Computed properties of WMoSe2Te2 (Pmn21)

The starting structure is that of WTe2 (Pmn2_1), with half of the W replaced by Mo and half of the Te replaced by Se in one ordered arrangement.

Method
VASP relaxed the cell in r2SCAN+D3(BJ), with PBE PAW potentials (Se, Mo_sv, Te, W_sv), a 450 eV cutoff, Gaussian smearing of 0.02 eV. A copy was also relaxed with PBE+D3(BJ) (VASP) and the machine-learned potential PET-MAD-S 1.6+D3(BJ).

Computing times, on virtual CPUs of a shared server
Method | k-points | One run
r2SCAN+D3(BJ) (VASP) | 7×4×2 | not given
r2SCAN+D3(BJ) (GPAW) | 7×4×2 | 4.7 min on 8 CPUs
PBE+D3(BJ) (VASP) | 7×4×2 | not given
r2SCAN+rVV10 (VASP) | 7×4×2 | not given
PET-MAD-S 1.6+D3(BJ) | n/a | under 1 s on 1 CPU
One run is the wall time to compute the 12-atom cell from scratch, at fixed geometry with those k-points, plus any analysis of its bands, orbitals and charges, which differs between methods.

Structure
The crystal is orthorhombic (Pmn21). Its primitive cell in extended XYZ format, in Å:
12
Lattice="3.3985 0 0 0 6.1205 0 0 0 13.4476" pbc="T T T"
Se 1.699 4.792 12.186
Se 0 1.328 5.462
Se 1.699 4.331 4.896
Se 0 1.79 11.619
Mo 1.699 5.988 6.841
Mo 0 0.133 0.117
Te 0 5.322 8.821
Te 1.699 0.799 2.097
Te 0 3.883 1.566
Te 1.699 2.238 8.29
W 1.699 2.384 13.366
W 0 3.736 6.642

Properties
Formation energy (eV/atom): r2SCAN+D3(BJ) gives −0.372, PBE+D3(BJ) gives −0.320, PET-MAD-S 1.6+D3(BJ) gives −0.376
Volume per atom (Å³): r2SCAN+D3(BJ) gives 23.31, PBE+D3(BJ) gives 22.35, PET-MAD-S 1.6+D3(BJ) gives 23.28
Bulk modulus (GPa): PET-MAD-S 1.6+D3(BJ) gives 40

It has no band gap in r2SCAN+D3(BJ).

Stability
At 0 K, PET-MAD-S 1.6+D3(BJ) finds no imaginary vibration in a supercell of 24 atoms.